Relaxed structures: CuAl7

In CuAl7, every Cu atom was replaced by Co, Rh, Ag or Pt. Each began in the structure of CuAl7, and the atoms and the lattice relaxed within its symmetry.

AgAl7 (Pmmm), held on the lattice of CuAl7, relaxed in PBEsol (VASP):
{"group": "Pmmm", "cell": {"a": 2.815, "b": 3.892, "c": 11.298}, "sites": [["Ag", "1f", 0.5, 0.5, 0], ["Al", "1h", 0.5, 0.5, 0.5], ["Al", "2q", 0, 0, 0.1259], ["Al", "2q", 0, 0, 0.3744], ["Al", "2t", 0.5, 0.5, 0.2516]]}
